Orthorhombic Ta3SnS8 from first principles

This crystal was built from Ta3NbS8 (Imm2; itself made from TaS2 by substitution) by replacing Nb by Sn.

How was it computed?
The geometry is from PBE+D3(BJ) (VASP, 450 eV cutoff) under symmetry constraints.

Computing times, on virtual CPUs of a shared server
Method | k-points | One run
PBE+D3(BJ) (VASP) | 9×9×9 | 2.7 min on 8 CPUs
r2SCAN+rVV10 (VASP) | 9×9×9 | 5.1 min on 12 CPUs
One run is the wall time to compute the 12-atom cell from scratch, at fixed geometry with those k-points, plus any analysis of its bands, orbitals and charges, which differs between methods.

The density of states is a broadened average over interpolated bands, and can be 20% or more from the value at the Fermi level itself. The formation energy's elemental references include the S8 molecule.

Where are the atoms?
data_Ta3SnS8
_symmetry_space_group_name_H-M 'Imm2'
_symmetry_Int_Tables_number 44
_cell_length_a 3.376
_cell_length_b 23.599
_cell_length_c 5.891
_cell_angle_alpha 90
_cell_angle_beta 90
_cell_angle_gamma 90
loop_
_atom_site_label
_atom_site_fract_x
_atom_site_fract_y
_atom_site_fract_z
S1 0 0.0673 0.3547
S2 0 0.3154 0.6677
S3 0 0.185 0.6672
S4 0 0.4317 0.3106
Sn1 0 0 0.0001
Ta1 0.5 0 0.4981
Ta2 0 0.2498 0.0007

What does the calculation predict?
Formation energy (eV/atom): PBE+D3(BJ) gives −0.869
Volume per atom (Å³): PBE+D3(BJ) gives 19.56
Density of states within 0.4 eV of E_F (states/eV per atom): PBE+D3(BJ) gives 0.50

It has no band gap in PBE+D3(BJ), and the states at the Fermi level are mainly Ta d and S p.